Relaxed structures: WS2

In WS2, one S atom in 16 was replaced by C or Sn. All runs used one cell of 24 atoms, in which the atoms and the lattice relaxed.

C substituting for S in WS2 (P63/mmc), 1 in 16, relaxed in r2SCAN+D3(BJ) (VASP):
{"group": "P3m1", "cell": {"a": 6.339, "c": 12.333}, "sites": [["C", "1a", 0, 0, 0.6712], ["S", "1a", 0, 0, 0.8796], ["S", "1c", "2/3", "1/3", 0.1229], ["S", "1c", "2/3", "1/3", 0.3759], ["S", "3d", 0.1662, 0.3324, 0.3759], ["S", "3d", 0.1669, 0.3338, 0.1227], ["S", "3d", 0.5004, 0.0008, 0.6195], ["S", "3d", 0.5008, 0.0016, 0.8717], ["W", "1a", 0, 0, 0.2489], ["W", "1c", "2/3", "1/3", 0.745], ["W", "3d", 0, 0.5, 0.2495], ["W", "3d", 0.1641, 0.3281, 0.7463]]}

C substituting for S in WS2 (P63/mmc), 1 in 16, relaxed in rev-vdW-DF2 (VASP):
{"group": "P3m1", "cell": {"a": 6.341, "c": 12.335}, "sites": [["C", "1a", 0, 0, 0.6701], ["S", "1a", 0, 0, 0.8805], ["S", "1c", "2/3", "1/3", 0.1215], ["S", "1c", "2/3", "1/3", 0.3771], ["S", "3d", 0.1661, 0.3323, 0.3771], ["S", "3d", 0.1669, 0.3338, 0.1213], ["S", "3d", 0.5005, 0.001, 0.6183], ["S", "3d", 0.5008, 0.0017, 0.8732], ["W", "1a", 0, 0, 0.2488], ["W", "1c", "2/3", "1/3", 0.7452], ["W", "3d", 0.0001, 0.5, 0.2494], ["W", "3d", 0.1643, 0.3286, 0.7463]]}

C substituting for S in WS2 (P63/mmc), 1 in 16, relaxed in HSE06+D3(BJ) (VASP):
{"group": "P3m1", "cell": {"a": 6.238, "c": 11.831}, "sites": [["C", "1a", 0, 0, 0.6665], ["S", "1a", 0, 0, 0.8835], ["S", "1c", "2/3", "1/3", 0.1177], ["S", "1c", "2/3", "1/3", 0.3809], ["S", "3d", 0.1659, 0.3319, 0.3809], ["S", "3d", 0.167, 0.334, 0.1174], ["S", "3d", 0.5007, 0.0014, 0.6146], ["S", "3d", 0.5008, 0.0015, 0.8773], ["W", "1a", 0, 0, 0.2486], ["W", "1c", "2/3", "1/3", 0.7453], ["W", "3d", 0.0001, 0.5001, 0.2494], ["W", "3d", 0.1648, 0.3296, 0.7463]]}

Sn substituting for S in WS2 (P63/mmc), 1 in 16, relaxed in r2SCAN+D3(BJ) (VASP):
{"group": "P3m1", "cell": {"a": 6.327, "c": 12.925}, "sites": [["S", "1a", 0, 0, 0.8836], ["S", "1c", "2/3", "1/3", 0.1212], ["S", "1c", "2/3", "1/3", 0.3639], ["S", "3d", 0.0024, 0.5012, 0.8825], ["S", "3d", 0.1664, 0.3328, 0.1214], ["S", "3d", 0.1675, 0.335, 0.3633], ["S", "3d", 0.5013, 0.0026, 0.6424], ["Sn", "1a", 0, 0, 0.581], ["W", "1a", 0, 0, 0.243], ["W", "1c", "2/3", "1/3", 0.7626], ["W", "3d", 0.1638, 0.3276, 0.763], ["W", "3d", 0.5002, 0.0004, 0.2421]]}

Sn substituting for S in WS2 (P63/mmc), 1 in 16, relaxed in rev-vdW-DF2 (VASP):
{"group": "P3m1", "cell": {"a": 6.328, "c": 12.945}, "sites": [["S", "1a", 0, 0, 0.8853], ["S", "1c", "2/3", "1/3", 0.1199], ["S", "1c", "2/3", "1/3", 0.3649], ["S", "3d", 0.0025, 0.5012, 0.8839], ["S", "3d", 0.1664, 0.3327, 0.1201], ["S", "3d", 0.1676, 0.3352, 0.3643], ["S", "3d", 0.5014, 0.0028, 0.6413], ["Sn", "1a", 0, 0, 0.5799], ["W", "1a", 0, 0, 0.2429], ["W", "1c", "2/3", "1/3", 0.7627], ["W", "3d", 0.1638, 0.3275, 0.7633], ["W", "3d", 0.5002, 0.0005, 0.242]]}

Sn substituting for S in WS2 (P63/mmc), 1 in 16, relaxed in HSE06+D3(BJ) (VASP):
{"group": "P3m1", "cell": {"a": 6.221, "c": 12.337}, "sites": [["S", "1a", 0, 0, 0.8884], ["S", "1c", "2/3", "1/3", 0.1167], ["S", "1c", "2/3", "1/3", 0.3713], ["S", "3d", 0.0024, 0.5012, 0.887], ["S", "3d", 0.1664, 0.3327, 0.117], ["S", "3d", 0.1678, 0.3356, 0.3702], ["S", "3d", 0.5013, 0.0027, 0.6349], ["Sn", "1a", 0, 0, 0.5746], ["W", "1a", 0, 0, 0.2442], ["W", "1c", "2/3", "1/3", 0.7611], ["W", "3d", 0.1642, 0.3285, 0.7622], ["W", "3d", 0.5003, 0.0007, 0.2433]]}
